Orthorhombic FeCo3Ni4 from first principles

FeCo3Ni4 was modelled from FePt3Ni4 (Immm) by replacing Pt by Co.

VASP relaxed the cell in r2SCAN, with PBE PAW potentials (Fe, Co, Ni), a 450 eV cutoff, Gaussian smearing of 0.1 eV. That geometry also served for PBEsol+SOC (VASP). A copy was also relaxed with PBEsol (VASP) and the machine-learned potential PET-OMat-S.

Computing times, on virtual CPUs of a shared Intel Xeon server
Method | k-points | One run
r2SCAN (VASP) | 10×10×10 | not given
PBEsol (VASP) | 10×10×10 | not given
PBEsol+SOC (VASP) | 10×10×10 | not given
MS-B86bl (VASP) | 10×10×10 | not given
PET-OMat-S | n/a | under 1 s on 1 CPU
PBEsol+DMFT (w2dynamics) | 10×10×10 | 14 min on 16 CPUs
One run is the wall time to compute the 8-atom cell from scratch, at fixed geometry with those k-points, plus any analysis of its bands, orbitals and charges, which differs between methods. DMFT's k-points and times are for primitive cells, which can have fewer atoms, and one run covers its bands and all the iterations of its loop.

r2SCAN tends to overstate a metal's moments. The density of states is a broadened average over interpolated bands, and can be 20% or more from the value at the Fermi level itself. The spins were started parallel, and another order may lie lower.

The crystal is orthorhombic (Immm). Its primitive cell in extended XYZ format, in Å:
8
Lattice="-3.5578 0 0 0 3.4852 0 1.7789 -1.7426 -6.9502" pbc="T T T"
Fe 0 0 0
Ni -1.779 1.743 -3.467
Ni 0 0 -3.483
Ni 0 1.743 -1.781
Ni -1.779 0 -5.169
Co -1.779 1.743 0
Co 0 1.743 -5.207
Co -1.779 0 -1.744

Property | Method and value
Formation energy (eV/atom) | r2SCAN gives −0.037, PBEsol gives −0.009, PET-OMat-S gives −0.015
Spin moment per atom (μB) | r2SCAN gives 1.38, PBEsol gives 1.24, PBEsol+SOC gives 1.25
Volume per atom (Å³) | r2SCAN gives 10.77, PBEsol gives 10.46, PET-OMat-S gives 10.90
Bulk modulus (GPa) | PET-OMat-S gives 180
Density of states at E_F (states/eV per atom) | r2SCAN gives 0.79, PBEsol gives 1.10, PBEsol+SOC gives 1.11

It has no band gap in r2SCAN, and the states at the Fermi level are mainly Ni d and Co d. Dynamical mean-field theory (PBEsol+DMFT in w2dynamics; U = 7.3 eV and J = 0.88 eV on Co d; U = 6.6 eV and J = 0.82 eV on Fe d; U = 8.5 eV and J = 0.93 eV on Ni d) describes the paramagnet at 600 K. Such results depend on U and J. The paramagnet is a metal whose carriers scatter off the localised d electrons of Fe, so no mass enhancement is given. It has unscreened d moments of up to 2.2 μB.

At 0 K, PET-OMat-S finds no imaginary vibration in a supercell of 32 atoms.